Relaxed structures from a DFT study of interstitial Cr in Si3N4 (P31c)

They can include metastable forms and reference structures, such as a clean host or a free molecule. Learned potentials proposed many of the starting structures, and made any amorphous part.

A periodic cell (CrN48Si36, charge -1, atomic moments summing to 3.9 μB), relaxed in HSE06:
85
Lattice="3.8763 -6.7139 5.6197 -7.7525 0 5.6197 -3.8763 -6.7139 -5.6197" pbc="T T T"
N -3.903 -6.716 -3.958
N -2.682 -8.87 -2.592
N -6.407 -6.624 -2.612
N -2.628 -4.605 -2.609
N -1.695 -11.131 -1.284
N -5.045 -9.322 -1.304
N -1.032 -6.383 -1.271
N -5.58 -4.375 -1.298
N -1.17 -2.639 -1.285
Si -3.589 -8.405 -1.158
N -3.9 -6.7 -1.175
N -8.73 -6.502 -1.156
Si -5.549 -6.108 -1.207
Si -2.582 -5.579 -1.17
Si -1.359 -9.996 -0.006
Si -0.23 -7.257 0.002
Si -5.246 -3.253 -0.022
Si -2.319 -2.866 -0.009
Si -6.115 -9.606 0.051
Si -7.909 -7.313 0.065
N -2.586 -8.793 0.182
N -6.316 -6.681 0.222
N -2.671 -4.551 0.207
N -5.224 -8.912 1.366
N -1.176 -10.791 1.528
N -1.019 -7.033 1.527
N -5.038 -4.066 1.518
N -1.708 -2.296 1.527
Si 0.283 -11.724 1.643
Si -10.35 -7.852 1.639
Si -2.571 -7.83 1.635
Si -5.421 -7.246 1.584
N -8.767 -7.08 1.595
N -3.821 -6.639 1.645
Si -3.55 -4.958 1.643
Si -1.691 -0.549 1.663
N -3.941 -11.123 2.489
N -7.756 -4.463 2.486
N -0.04 -4.487 2.499
Si -5.476 -10.147 2.724
Si -4.288 -12.779 2.838
Si -2.372 -10.531 2.793
Si -0.232 -6.177 2.811
Si -7.966 -6.134 2.819
Si 1.531 -3.867 2.798
Si -6.178 -3.805 2.796
Si -9.114 -3.429 2.793
Si -1.369 -3.424 2.806
Cr -7.725 -8.976 2.926
N -6.208 -11.837 3.004
N -2.654 -8.829 3.022
N -6.317 -6.695 2.996
N 1.417 -6.689 3.014
N -2.64 -4.573 3.039
N -6.569 -2.132 3.015
N -5.044 -9.353 4.323
N -1.037 -6.417 4.332
N -5.563 -4.396 4.324
Si -3.585 -8.431 4.429
N -3.88 -6.716 4.437
Si -5.499 -6.136 4.439
Si -6.39 -12.456 4.544
Si 2.24 -6.162 4.45
Si -2.563 -5.591 4.454
Si -7.449 -1.736 4.454
N -7.749 -8.956 5.26
N -0.01 -8.947 5.28
N -3.84 -2.279 5.395
Si -6.157 -9.626 5.596
Si -0.244 -7.268 5.626
Si -5.217 -3.305 5.636
N -6.574 -11.309 5.828
N -2.647 -8.817 5.828
N -6.342 -6.742 5.812
N 1.399 -6.743 5.825
N -2.627 -4.582 5.835
N -6.5 -2.136 5.838
N -5.594 -9.021 7.139
N -1.031 -7.058 7.146
N -5.115 -4.191 7.132
Si -2.591 -7.801 7.249
Si -5.49 -7.265 7.239
N -3.891 -6.674 7.242
Si -3.473 -4.893 7.344
N -3.905 -6.772 10.143

A periodic cell (CrN48Si36, charge -2, atomic moments summing to 1.8 μB), relaxed in HSE06:
85
Lattice="3.8763 -6.7139 5.6197 -7.7525 0 5.6197 -3.8763 -6.7139 -5.6197" pbc="T T T"
N -3.884 -6.726 -3.966
N -2.689 -8.884 -2.589
N -2.602 -4.631 -2.598
N -6.286 -6.64 -2.528
N -1.689 -11.129 -1.284
N -5.069 -9.37 -1.282
N -8.799 -6.441 -1.264
N -5.542 -4.324 -1.297
N -1.148 -2.668 -1.263
Si -3.586 -8.453 -1.163
N -3.838 -6.753 -1.178
N -1.029 -6.419 -1.241
Si -2.555 -5.599 -1.138
Si -5.419 -6.067 -1.025
Si -5.146 -3.097 -0.051
Si -1.329 -10.015 -0.009
Si -6.192 -9.605 0.03
Si -8.03 -7.343 0.012
Si -0.199 -7.293 0.006
Si -2.33 -2.904 0.001
N -2.609 -8.882 0.196
N -6.393 -6.882 0.199
N -2.723 -4.567 0.205
Cr -6.181 -4.95 0.886
N -1.151 -10.824 1.53
N -5.579 -9.025 1.548
N -0.983 -7.089 1.543
Si -3.9 -5.078 1.516
N -1.729 -2.302 1.537
Si -2.514 -7.902 1.633
N -8.809 -7.049 1.553
N -4.822 -3.459 1.616
Si 0.321 -11.744 1.656
Si -10.337 -7.857 1.662
Si -5.483 -7.183 1.706
N -3.795 -6.849 1.666
Si -1.649 -0.566 1.69
N -3.89 -11.205 2.513
N -7.716 -4.529 2.486
N -0.046 -4.488 2.492
Si -4.064 -12.889 2.849
Si -2.315 -10.56 2.804
Si -5.236 -10.151 2.801
Si -7.968 -6.224 2.845
Si -0.244 -6.175 2.811
Si 1.53 -3.854 2.816
Si -6.046 -3.811 2.823
Si -9.06 -3.481 2.815
Si -1.458 -3.489 2.791
N -6.512 -11.327 3.033
N -2.658 -8.886 3.021
N 1.417 -6.69 3.046
N -2.728 -4.645 2.961
N -6.603 -2.14 3.042
N -6.434 -6.936 3.177
N -1.051 -6.367 4.346
N -5.013 -9.368 4.356
Si -3.568 -8.394 4.412
N -3.919 -6.711 4.44
Si -5.549 -6.167 4.45
Si -2.616 -5.571 4.397
N -5.606 -4.426 4.393
Si -6.444 -12.323 4.452
Si 2.242 -6.141 4.472
Si -7.459 -1.721 4.463
N 0.073 -8.838 5.142
N -7.731 -8.981 5.314
N -3.918 -2.299 5.318
Si -6.159 -9.62 5.628
Si -0.215 -7.207 5.616
Si -5.258 -3.316 5.653
N -6.545 -11.308 5.84
N -2.596 -8.698 5.772
N -2.696 -4.591 5.834
N -6.323 -6.751 5.879
N 1.425 -6.681 5.878
N -6.519 -2.126 5.852
N -5.543 -9.052 7.166
N -0.997 -7.016 7.176
N -5.06 -4.126 7.18
Si -2.531 -7.848 7.275
Si -5.497 -7.309 7.289
N -3.869 -6.727 7.291
Si -3.568 -5.029 7.263
N -3.888 -6.726 10.099

A periodic cell (CrN48Si36, charge -3, atomic moments summing to 2.6 μB), relaxed in HSE06:
85
Lattice="3.8763 -6.7139 5.6197 -7.7525 0 5.6197 -3.8763 -6.7139 -5.6197" pbc="T T T"
N -3.849 -6.721 -3.964
N -2.677 -8.844 -2.65
N -6.284 -6.69 -2.605
N -2.734 -4.556 -2.461
N -1.935 -11.089 -1.308
N -4.988 -9.36 -1.287
N -8.69 -6.556 -1.308
N -1.01 -6.39 -1.256
N -1.143 -2.682 -1.3
Si -3.489 -8.445 -1.163
Si -5.466 -6.157 -1.177
N -5.596 -4.422 -1.198
N -3.843 -6.741 -1.139
Si -2.559 -5.583 -1.138
Si -7.897 -7.384 -0.057
Si -1.177 -10.101 0.006
Si -6.11 -9.647 0.005
Si -0.182 -7.258 0.023
Si -5.221 -3.269 0.017
Si -2.282 -2.905 -0.023
N -2.555 -8.84 0.205
N -6.27 -6.821 0.205
N -2.651 -4.587 0.272
Cr -8.765 -5.055 0.555
Si 0.453 -11.694 1.526
N -5.522 -9.063 1.53
N -8.684 -7.102 1.535
N -1.016 -6.999 1.543
N -5.032 -4.107 1.546
N -1.693 -2.299 1.518
Si -2.512 -7.876 1.624
Si -10.303 -7.812 1.59
Si -1.585 -0.553 1.626
N -1.151 -10.751 1.674
Si -5.459 -7.339 1.653
N -3.844 -6.734 1.666
Si -3.552 -5.03 1.667
N -0.04 -4.465 2.383
N -7.766 -4.521 2.467
N -3.861 -11.191 2.587
Si -9.209 -3.482 2.71
Si -4.069 -12.89 2.83
Si -0.204 -6.137 2.796
Si -6.194 -3.836 2.801
Si 1.524 -3.822 2.772
Si -1.346 -3.426 2.783
Si -2.283 -10.524 2.866
Si -5.218 -10.161 2.868
Si -7.939 -6.222 2.857
N -6.464 -11.346 3.016
N -6.289 -6.687 3.022
N 1.425 -6.643 3.026
N -2.628 -4.582 3.047
N -6.536 -2.159 2.994
N -2.643 -8.827 3.054
N -5.072 -9.164 4.269
N -0.995 -6.389 4.34
N -5.57 -4.402 4.325
Si -3.578 -8.384 4.436
Si 2.274 -6.071 4.448
Si -7.457 -1.709 4.406
N -3.846 -6.674 4.467
Si -5.484 -6.137 4.464
Si -2.526 -5.583 4.461
Si -6.49 -12.206 4.615
N 0.01 -8.956 5.32
N -7.69 -8.879 5.314
N -3.819 -2.338 5.3
N -7.579 -11.19 5.492
Si -6.14 -9.814 5.646
Si -0.186 -7.258 5.619
Si -5.219 -3.296 5.612
N -2.621 -8.812 5.827
N 1.448 -6.73 5.828
N -6.47 -2.109 5.789
N -6.318 -6.638 5.861
N -2.619 -4.6 5.853
N -1.003 -7.02 7.144
N -5.028 -4.099 7.143
N -5.569 -8.935 7.18
N -3.857 -6.694 7.241
Si -2.552 -7.821 7.257
Si -5.501 -7.249 7.269
Si -3.53 -5.005 7.284
N -3.886 -6.756 9.994

A periodic cell (CrN48Si36, charge -4, atomic moments summing to 1.9 μB), relaxed in HSE06:
85
Lattice="3.8763 -6.7139 5.6197 -7.7525 0 5.6197 -3.8763 -6.7139 -5.6197" pbc="T T T"
N -3.885 -6.726 -3.963
N -6.416 -6.586 -2.622
N -2.642 -4.608 -2.607
N -2.876 -8.793 -2.507
N -1.039 -6.394 -1.263
N -5.592 -4.353 -1.288
N -1.177 -2.641 -1.283
N -1.691 -11.118 -1.242
N -5.113 -9.319 -1.228
N -8.745 -6.507 -1.153
Si -5.571 -6.084 -1.208
Si -2.588 -5.586 -1.171
Si -3.673 -8.388 -1.093
N -3.936 -6.661 -1.122
Si -1.402 -10.002 0.02
Si -0.241 -7.282 0.012
Si -5.225 -3.25 -0.015
Si -2.298 -2.862 0.019
Si -6.183 -9.712 0.103
Si -7.917 -7.331 0.073
N -2.645 -8.786 0.246
N -6.336 -6.661 0.214
N -2.667 -4.548 0.2
N -5.414 -8.906 1.468
N -1.022 -6.966 1.531
N -5.024 -4.065 1.523
Si 0.271 -11.746 1.638
N -1.201 -10.811 1.558
Si -5.474 -7.221 1.603
N -8.759 -7.064 1.601
Si -3.526 -4.959 1.648
N -1.712 -2.289 1.557
Si -10.297 -7.944 1.693
Si -2.551 -7.792 1.668
N -3.844 -6.64 1.652
Si -1.67 -0.539 1.669
Cr -7.609 -9.107 2.1
N -3.968 -11.072 2.52
N -7.769 -4.462 2.492
N 0.1 -4.412 2.517
Si -4.345 -12.728 2.83
Si -2.393 -10.512 2.804
Si -7.968 -6.143 2.835
Si -0.157 -6.071 2.784
Si -6.182 -3.814 2.805
Si -9.128 -3.425 2.796
Si -1.237 -3.415 2.837
Si -5.589 -10.106 2.856
N -6.175 -11.841 2.977
N -2.643 -8.804 3.047
N 1.433 -6.721 3.022
N -6.309 -6.637 3.008
N -2.564 -4.589 3.004
N -6.561 -2.14 3.014
N -0.99 -6.451 4.289
N -5.575 -4.379 4.311
N -5.034 -9.344 4.409
N -3.872 -6.714 4.423
Si 2.236 -6.118 4.432
Si -2.512 -5.629 4.401
Si -7.461 -1.723 4.442
Si -6.404 -12.439 4.536
Si -3.587 -8.424 4.451
Si -5.491 -6.1 4.469
N 0.01 -8.953 5.291
N -7.804 -8.969 5.395
N -3.897 -2.313 5.42
Si -6.206 -9.587 5.637
Si -0.216 -7.264 5.611
N -6.576 -11.3 5.836
N -2.62 -8.82 5.829
N -6.343 -6.837 5.761
N 1.42 -6.746 5.819
N -2.531 -4.694 5.789
Si -5.296 -3.353 5.755
N -6.569 -2.145 5.83
N -5.241 -4.66 6.891
N -1.003 -7.07 7.138
N -5.586 -9.009 7.167
Si -5.466 -7.21 7.228
Si -2.564 -7.814 7.251
N -3.844 -6.725 7.25
Si -3.498 -4.845 7.279
Si -5.74 -3.591 8.347
N -3.909 -6.759 10.124

A periodic cell (CrN48Si36, charge +4, atomic moments summing to 3.4 μB), relaxed in HSE06:
85
Lattice="3.8763 -6.7139 5.6197 -7.7525 0 5.6197 -3.8763 -6.7139 -5.6197" pbc="T T T"
N -3.867 -6.72 -3.973
N -2.519 -8.858 -2.559
N -6.323 -6.691 -2.593
N -2.597 -4.639 -2.602
N -1.688 -11.122 -1.271
N -5 -9.346 -1.279
N -8.786 -6.383 -1.281
N -1.037 -6.414 -1.277
N -5.556 -4.397 -1.284
N -1.174 -2.618 -1.284
N -3.869 -6.724 -1.163
Si -5.506 -6.117 -1.182
Si -2.556 -5.579 -1.152
Si -3.536 -8.425 -1.148
Si -6.198 -9.623 -0.061
Si -7.946 -7.277 -0.072
Si -1.359 -10.001 0.004
Si -0.229 -7.258 0.002
Si -5.223 -3.278 0.003
Si -2.309 -2.887 0.004
N -2.623 -8.831 0.232
N -6.325 -6.74 0.202
N -2.674 -4.58 0.225
N -1.136 -10.777 1.536
N -1.013 -7.056 1.534
N -5.054 -4.122 1.532
N -1.661 -2.318 1.532
N -5.817 -9.025 1.621
Si -10.349 -7.876 1.618
Si -5.529 -7.256 1.626
N -8.67 -7.228 1.605
Si -3.57 -4.994 1.643
Si -1.649 -0.596 1.641
Si 0.313 -11.708 1.654
Si -2.541 -7.852 1.658
N -3.889 -6.728 1.661
N -3.863 -11.194 2.466
N -7.757 -4.455 2.461
N -0.014 -4.484 2.467
Cr -7.801 -8.899 2.682
Si -4.085 -12.882 2.794
Si -2.291 -10.538 2.812
Si -5.165 -10.175 2.84
Si -0.23 -6.176 2.811
Si -8.009 -6.082 2.835
Si 1.526 -3.888 2.839
Si -6.183 -3.807 2.794
Si -1.367 -3.452 2.797
Si -9.118 -3.429 2.81
N -2.711 -8.863 3.022
N 1.433 -6.645 3.016
N -2.636 -4.61 3.03
N -6.552 -2.13 3.028
N -6.546 -11.23 3.059
N -6.418 -6.803 3.058
N -5.036 -9.333 4.348
N -1.03 -6.424 4.335
N -5.594 -4.427 4.339
Si -2.543 -5.605 4.44
Si -7.461 -1.718 4.437
Si -6.436 -12.29 4.468
Si -3.555 -8.438 4.467
N -3.892 -6.721 4.456
Si -5.536 -6.153 4.469
Si 2.227 -6.139 4.466
N -7.754 -8.957 5.135
N -3.877 -2.243 5.226
N -0.002 -8.956 5.334
Si -6.172 -9.614 5.621
Si -0.228 -7.273 5.622
Si -5.233 -3.254 5.556
N -6.548 -11.294 5.849
N -2.629 -8.827 5.844
N -6.34 -6.743 5.85
N 1.422 -6.745 5.841
N -2.672 -4.583 5.823
N -6.512 -2.118 5.821
N -1.042 -6.995 7.15
N -5.612 -9.027 7.153
N -4.909 -3.885 7.238
Si -2.538 -7.844 7.261
Si -5.533 -7.307 7.273
N -3.886 -6.704 7.263
Si -3.512 -5.016 7.251
N -3.877 -6.71 10.067

A periodic cell (CrN48Si36, charge -2, atomic moments summing to 3.3 μB), relaxed in HSE06:
85
Lattice="3.8763 -6.7139 5.6197 -7.7525 0 5.6197 -3.8763 -6.7139 -5.6197" pbc="T T T"
N -3.838 -6.738 -4.004
N -3.216 -8.843 -2.602
N -6.316 -6.681 -2.604
N -2.626 -4.614 -2.609
N -8.773 -6.422 -1.293
N -1.035 -6.408 -1.277
N -5.583 -4.386 -1.275
N -1.199 -2.608 -1.306
N -1.739 -11.153 -1.198
N -5.136 -9.321 -1.166
Si -5.523 -6.112 -1.171
Si -2.571 -5.586 -1.172
Si -3.695 -8.382 -1.081
N -3.909 -6.663 -1.092
Si -1.372 -10.003 0.001
Si -0.224 -7.271 0.004
Si -7.984 -7.237 0.02
Si -5.209 -3.284 0.003
Si -2.299 -2.877 0.011
Si -6.25 -9.639 0.055
N -2.634 -8.797 0.225
N -6.334 -6.721 0.217
N -2.664 -4.564 0.205
N -1.147 -10.806 1.549
N -1.015 -6.989 1.534
N -8.82 -6.873 1.497
N -5.01 -4.091 1.542
N -1.712 -2.317 1.537
Si 0.321 -11.775 1.619
N -5.635 -9.014 1.6
Si -5.51 -7.254 1.65
Si -1.578 -0.593 1.637
Si -10.238 -8.024 1.677
Si -2.539 -7.809 1.651
N -3.866 -6.694 1.668
Si -3.503 -4.983 1.667
Cr -7.939 -8.895 2.324
N -3.87 -11.19 2.498
N 0.136 -4.451 2.527
N -7.744 -4.444 2.52
Si -4.088 -12.886 2.797
Si -2.296 -10.535 2.804
Si -5.232 -10.183 2.829
Si -7.982 -6.121 2.81
Si -0.166 -6.1 2.799
Si -6.159 -3.824 2.83
Si 1.828 -3.587 2.829
Si -9.118 -3.439 2.803
Si -1.138 -3.348 2.841
N -6.488 -11.378 2.991
N -2.677 -8.848 3.02
N 1.432 -6.747 3.032
N -6.317 -6.634 3.033
N -2.514 -4.58 3.006
N -6.534 -2.146 3.016
N -5.033 -9.343 4.348
N -0.995 -6.423 4.327
N -5.547 -4.374 4.347
Si -6.444 -12.33 4.442
Si 2.23 -6.135 4.446
Si -2.507 -5.577 4.418
Si -7.476 -1.7 4.407
Si -3.558 -8.407 4.45
N -3.851 -6.699 4.451
Si -5.482 -6.091 4.48
N 0 -8.965 5.295
N -7.763 -8.96 5.36
N -3.933 -2.239 5.42
Si -6.189 -9.605 5.627
Si -0.2 -7.279 5.604
Si -5.308 -3.288 5.744
N -6.547 -11.293 5.814
N -2.614 -8.847 5.82
N -6.321 -6.796 5.805
N 1.437 -6.782 5.837
N -2.612 -4.62 5.842
N -6.609 -2.146 5.779
N -5.109 -4.478 6.991
N -5.558 -9.039 7.143
N -1.006 -7.042 7.141
Si -3.562 -5.106 7.208
Si -2.528 -7.877 7.251
Si -5.495 -7.292 7.256
N -3.84 -6.801 7.255
N -3.888 -6.716 10.039

A periodic cell (CrN48Si36, charge -1, atomic moments summing to 2.7 μB), relaxed in HSE06:
85
Lattice="3.8763 -6.7139 5.6197 -7.7525 0 5.6197 -3.8763 -6.7139 -5.6197" pbc="T T T"
N -3.863 -6.742 -3.977
N -2.718 -8.872 -2.574
N -6.31 -6.684 -2.601
N -2.626 -4.611 -2.597
N -1.709 -11.114 -1.256
N -1.021 -6.396 -1.257
N -5.528 -4.373 -1.292
N -1.204 -2.603 -1.288
N -5.068 -9.353 -1.236
N -3.863 -6.719 -1.175
N -8.753 -6.426 -1.237
Si -5.473 -6.106 -1.199
Si -2.558 -5.596 -1.167
Si -3.604 -8.43 -1.148
Si -1.357 -9.986 0.012
Si -0.221 -7.265 0.012
Si -5.226 -3.269 0.011
Si -2.314 -2.894 0.013
Si -6.228 -9.683 0.067
Si -7.891 -7.27 0.06
N -2.636 -8.827 0.223
N -6.283 -6.662 0.184
N -2.688 -4.579 0.214
N -1.151 -10.816 1.533
N -1.041 -7.028 1.534
N -5.043 -4.08 1.548
N -1.703 -2.327 1.549
Si 0.316 -11.759 1.643
N -5.504 -9.046 1.56
Si -10.271 -7.898 1.63
Si -2.592 -7.828 1.642
Si -5.586 -7.306 1.628
N -8.794 -6.972 1.559
N -3.91 -6.717 1.641
Si -3.584 -5.028 1.639
Si -1.614 -0.589 1.641
Cr -7.747 -8.968 2.012
N -3.853 -11.208 2.529
N -0.031 -4.492 2.53
N -7.756 -4.45 2.527
Si -4.09 -12.893 2.842
Si -2.291 -10.533 2.808
Si -5.202 -10.178 2.838
Si -0.226 -6.182 2.809
Si -7.972 -6.132 2.835
Si -6.178 -3.81 2.84
Si 1.534 -3.841 2.835
Si -9.119 -3.431 2.81
Si -1.373 -3.445 2.844
N -6.468 -11.347 3.049
N -2.68 -8.853 3.024
N 1.425 -6.684 3.022
N -6.326 -6.646 3.046
N -2.639 -4.626 3.017
N -6.568 -2.122 3.016
N -1.025 -6.463 4.327
N -5.027 -9.352 4.366
N -3.89 -6.73 4.443
Si -2.553 -5.643 4.417
N -5.572 -4.372 4.379
Si -7.483 -1.687 4.422
Si -6.409 -12.334 4.473
Si -3.567 -8.42 4.454
Si -5.501 -6.101 4.471
Si 2.244 -6.132 4.452
N -7.754 -8.955 5.321
N -0.002 -8.954 5.331
N -3.881 -2.242 5.258
Si -6.181 -9.61 5.632
Si -0.219 -7.272 5.632
Si -5.272 -3.207 5.676
N -6.548 -11.297 5.845
N -2.621 -8.814 5.836
N 1.428 -6.753 5.833
N -6.33 -6.738 5.842
N -2.623 -4.667 5.799
N -6.597 -2.111 5.805
N -5.567 -9.016 7.154
N -1.013 -7.027 7.168
Si -3.532 -4.929 7.245
N -5.089 -4.138 7.174
Si -2.566 -7.811 7.26
Si -5.481 -7.272 7.261
N -3.863 -6.68 7.262
N -3.884 -6.701 10.067

A periodic cell (CrN48Si36, charge +3, atomic moments summing to 2.7 μB), relaxed in DD-RSH-CAM:
85
Lattice="3.8763 -6.7139 5.6197 -7.7525 0 5.6197 -3.8763 -6.7139 -5.6197" pbc="T T T"
N -3.88 -6.693 -3.983
N -2.638 -8.83 -2.624
N -6.338 -6.688 -2.596
N -2.623 -4.609 -2.577
N -1.664 -11.112 -1.286
N -5.023 -9.331 -1.286
N -1.041 -6.416 -1.252
N -5.611 -4.394 -1.269
N -1.131 -2.652 -1.251
Si -3.556 -8.412 -1.187
N -3.897 -6.713 -1.163
N -8.739 -6.307 -1.204
Si -5.512 -6.125 -1.192
Si -2.581 -5.591 -1.141
Si -7.977 -7.451 -0.071
Si -1.38 -9.983 -0.011
Si -6.128 -9.672 -0.009
Si -0.234 -7.283 0.036
Si -5.194 -3.264 -0.003
Si -2.299 -2.892 0.027
N -2.625 -8.808 0.2
N -6.447 -6.63 0.231
N -2.691 -4.572 0.222
Cr -8.253 -5.07 0.484
N -8.77 -6.872 1.448
N -1.144 -10.803 1.516
N -5.583 -9.014 1.515
N -1.042 -7.014 1.539
N -5.052 -4.117 1.519
N -1.662 -2.313 1.536
Si -10.347 -7.818 1.62
Si -2.573 -7.827 1.633
Si -5.521 -7.284 1.638
N -3.903 -6.713 1.633
Si -3.563 -5.02 1.65
Si -1.636 -0.585 1.636
Si 0.303 -11.719 1.679
N -7.786 -4.502 2.387
N -3.874 -11.176 2.486
N 0.007 -4.475 2.52
Si -4.079 -12.849 2.767
Si -2.302 -10.523 2.792
Si -5.221 -10.145 2.792
Si -0.227 -6.163 2.817
Si -6.156 -3.814 2.798
Si 1.577 -3.83 2.802
Si -1.345 -3.452 2.808
Si -7.961 -6.214 2.904
Si -9.149 -3.407 2.851
N -6.505 -11.307 3.011
N -2.687 -8.852 3.008
N -6.341 -6.719 3.038
N 1.42 -6.685 3.026
N -2.624 -4.613 3.025
N -6.565 -2.152 3.014
N -1.031 -6.431 4.343
N -5.635 -4.428 4.333
Si -6.504 -12.299 4.393
N -4.992 -9.402 4.378
Si -3.537 -8.413 4.445
Si -2.551 -5.614 4.441
Si -7.433 -1.705 4.445
N -3.88 -6.725 4.452
Si -5.505 -6.163 4.463
Si 2.222 -6.132 4.451
N -7.766 -8.97 5.314
N 0.017 -8.95 5.327
N -3.849 -2.346 5.276
Si -6.193 -9.521 5.625
Si -0.22 -7.266 5.623
Si -5.242 -3.328 5.615
N -2.626 -8.852 5.838
N -6.325 -6.799 5.828
N 1.422 -6.742 5.839
N -2.648 -4.616 5.838
N -6.426 -2.056 5.8
N -6.378 -11.301 5.879
N -5.041 -4.119 7.136
N -5.558 -9.029 7.168
N -1.033 -7.028 7.17
Si -3.564 -5.029 7.242
Si -2.564 -7.841 7.251
Si -5.503 -7.283 7.277
N -3.874 -6.724 7.271
N -3.887 -6.717 10.079

A periodic cell (CrN48Si36, charge +2, atomic moments summing to 3.5 μB), relaxed in DD-RSH-CAM:
85
Lattice="3.8763 -6.7139 5.6197 -7.7525 0 5.6197 -3.8763 -6.7139 -5.6197" pbc="T T T"
N -3.884 -6.72 -3.979
N -2.554 -8.861 -2.576
N -6.335 -6.687 -2.604
N -2.6 -4.633 -2.62
N -1.698 -11.12 -1.28
N -5.028 -9.337 -1.29
N -8.795 -6.405 -1.276
N -1.036 -6.406 -1.29
N -5.556 -4.404 -1.285
N -1.179 -2.606 -1.288
Si -3.561 -8.419 -1.165
N -3.878 -6.726 -1.177
Si -5.509 -6.135 -1.186
Si -2.583 -5.587 -1.171
Si -1.384 -10.01 0.01
Si -6.191 -9.615 -0.022
Si -7.968 -7.282 -0.039
Si -0.237 -7.226 0.025
Si -5.234 -3.274 -0.005
Si -2.318 -2.883 -0.003
N -2.629 -8.825 0.214
N -6.336 -6.75 0.197
N -2.69 -4.574 0.204
N -1.149 -10.787 1.535
N -1.038 -7.04 1.537
N -5.055 -4.106 1.523
N -1.68 -2.318 1.526
Si 0.307 -11.729 1.635
N -5.648 -9.03 1.557
Si -10.357 -7.852 1.606
Si -2.579 -7.843 1.647
Si -5.515 -7.283 1.615
N -8.732 -7.119 1.578
N -3.895 -6.717 1.641
Si -3.579 -5.011 1.63
Si -1.649 -0.586 1.632
N -3.871 -11.201 2.5
N -0.034 -4.48 2.497
N -7.757 -4.416 2.472
Si -4.103 -12.886 2.805
Si -2.307 -10.542 2.817
Si -5.199 -10.175 2.806
Si -0.245 -6.168 2.822
Si -8.009 -6.043 2.801
Si 1.53 -3.89 2.805
Si -6.175 -3.789 2.797
Si -9.129 -3.411 2.807
Si -1.384 -3.449 2.802
N -6.519 -11.294 3.022
N -2.708 -8.863 3.015
N -6.412 -6.757 3.029
N 1.413 -6.653 3.01
N -2.644 -4.614 3.015
N -6.557 -2.12 3.019
Cr -7.953 -8.621 3.062
N -5.058 -9.328 4.329
N -1.051 -6.422 4.338
N -5.592 -4.414 4.325
Si -6.452 -12.307 4.44
Si -3.573 -8.415 4.449
N -3.905 -6.719 4.442
Si -5.527 -6.145 4.446
Si -2.58 -5.604 4.439
Si -7.456 -1.696 4.435
Si 2.235 -6.148 4.452
N -7.771 -8.945 5.183
N -0.012 -8.952 5.327
N -3.886 -2.25 5.296
Si -6.174 -9.617 5.616
Si -0.24 -7.269 5.621
Si -5.237 -3.283 5.596
N -6.569 -11.289 5.824
N -2.637 -8.823 5.826
N 1.411 -6.751 5.826
N -6.349 -6.738 5.831
N -2.692 -4.579 5.817
N -6.512 -2.118 5.817
N -5.625 -9.016 7.145
N -1.046 -7.006 7.148
Si -2.569 -7.83 7.248
Si -3.558 -5.025 7.244
N -5.018 -4.05 7.171
Si -5.522 -7.282 7.258
N -3.893 -6.713 7.256
N -3.887 -6.712 10.072

A periodic cell (CrN48Si36, charge +1, atomic moments summing to 4.2 μB), relaxed in DD-RSH-CAM:
85
Lattice="3.8763 -6.7139 5.6197 -7.7525 0 5.6197 -3.8763 -6.7139 -5.6197" pbc="T T T"
N -3.893 -6.708 -3.984
N -2.684 -8.862 -2.607
N -6.338 -6.683 -2.605
N -2.623 -4.613 -2.61
N -1.71 -11.114 -1.28
N -5.048 -9.332 -1.283
N -8.795 -6.405 -1.283
N -1.041 -6.4 -1.28
N -5.568 -4.399 -1.283
N -1.178 -2.607 -1.283
Si -3.579 -8.412 -1.175
N -3.887 -6.715 -1.173
Si -5.515 -6.132 -1.182
Si -2.58 -5.585 -1.173
Si -1.379 -9.995 0.006
Si -6.196 -9.603 -0.014
Si -7.985 -7.263 -0.014
Si -0.238 -7.245 0.007
Si -5.234 -3.273 -0.002
Si -2.32 -2.881 -0.002
N -2.635 -8.818 0.204
N -6.341 -6.747 0.199
N -2.697 -4.567 0.204
N -1.163 -10.796 1.53
N -5.612 -9.024 1.547
N -8.78 -7.046 1.546
N -1.039 -7.031 1.531
N -5.055 -4.1 1.527
N -1.694 -2.313 1.527
Si 0.303 -11.724 1.635
Si -10.348 -7.836 1.623
Si -2.575 -7.837 1.636
Si -5.512 -7.271 1.622
N -3.887 -6.711 1.637
Si -3.577 -5.007 1.632
Si -1.646 -0.58 1.632
N -3.87 -11.2 2.5
N -7.766 -4.451 2.5
N -0.034 -4.484 2.5
Si -4.105 -12.884 2.804
Si -2.306 -10.54 2.812
Si -5.194 -10.167 2.807
Si -0.244 -6.169 2.813
Si -8 -6.114 2.807
Si 1.522 -3.854 2.808
Si -6.19 -3.812 2.804
Si -9.12 -3.427 2.813
Si -1.375 -3.439 2.804
N -6.508 -11.306 3.012
Cr -7.76 -8.95 2.98
N -2.707 -8.859 3.01
N -6.356 -6.68 3.012
N 1.411 -6.663 3.01
N -2.642 -4.606 3.016
N -6.568 -2.132 3.015
N -5.045 -9.335 4.34
N -1.049 -6.417 4.336
N -5.581 -4.398 4.337
Si -6.45 -12.306 4.444
Si -3.57 -8.41 4.447
N -3.895 -6.713 4.446
Si -5.519 -6.13 4.444
Si 2.231 -6.14 4.447
Si -2.576 -5.594 4.438
Si -7.456 -1.695 4.438
N -7.767 -8.95 5.267
N -0.014 -8.95 5.323
N -3.89 -2.236 5.317
Si -6.179 -9.608 5.627
Si -0.24 -7.267 5.618
Si -5.242 -3.268 5.606
N -6.571 -11.284 5.822
N -2.631 -8.818 5.824
N -6.343 -6.747 5.822
N 1.409 -6.75 5.824
N -2.696 -4.572 5.819
N -6.511 -2.102 5.819
N -1.046 -7.009 7.147
N -5.594 -9.022 7.151
Si -3.565 -5.027 7.241
N -5.033 -4.064 7.167
Si -2.571 -7.835 7.252
Si -5.523 -7.288 7.255
N -3.892 -6.715 7.255
N -3.89 -6.708 10.066
